Crystal record: GaAl5P4Sb2 (Cm)

The starting structure is that of AlP (P6_3mc), with 1/3 of the P replaced by Sb and 1/6 of the Al replaced by Ga in one ordered arrangement.

r2SCAN: meta-GGA DFT (VASP), gave the structure
PBEsol: plane-wave DFT (VASP), relaxed for itself
MACE-MPA-0: machine-learned potential, relaxed for itself

Computing times, on virtual CPUs of a shared Intel Xeon server
Method | k-points | One run
r2SCAN (VASP) | 6×4×6 | 4.2 min on 2 CPUs
PBEsol (VASP) | 6×4×6 | 3.5 min on 1 CPU
rSCAN (VASP) | 6×4×6 | 8.5 min on 1 CPU
HSEsol (VASP) | 4×2×4 | 4.1 min on 8 CPUs
MACE-MPA-0 | n/a | under 1 s on 1 CPU
One run is the wall time to compute the 12-atom cell from scratch, at fixed geometry with those k-points, plus any analysis of its bands, orbitals and charges, which differs between methods.

The formation energy's elemental references include orthorhombic P.

data_GaAl5P4Sb2
_symmetry_space_group_name_H-M 'Cm'
_symmetry_Int_Tables_number 8
_cell_length_a 20.894
_cell_length_b 4.019
_cell_length_c 6.629
_cell_angle_alpha 90
_cell_angle_beta 90
_cell_angle_gamma 90
loop_
_atom_site_label
_atom_site_fract_x
_atom_site_fract_y
_atom_site_fract_z
Al1 0.4445 0 0.9906
Al2 0.8981 0 0.4858
Al3 0.2218 0 0.4787
Al4 0.11 0 0.0302
Al5 0.546 0 0.4849
P1 0.4431 0 0.6227
P2 0.8921 0 0.1211
P3 0.2223 0 0.1251
P4 0.5526 0 0.1263
Ga1 0.7793 0 0.0233
Sb1 0.7824 0 0.6286
Sb2 0.1077 0 0.6327

Ga has 3 P at 2.43 to 2.45 and 1 Sb at 2.62 Å.

At 0 K, MACE-MPA-0 finds no imaginary vibration in a supercell of 48 atoms.

Formation energy (eV/atom): r2SCAN gives −0.468, PBEsol gives −0.324, MACE-MPA-0 gives −0.391
Bulk modulus (GPa): MACE-MPA-0 gives 75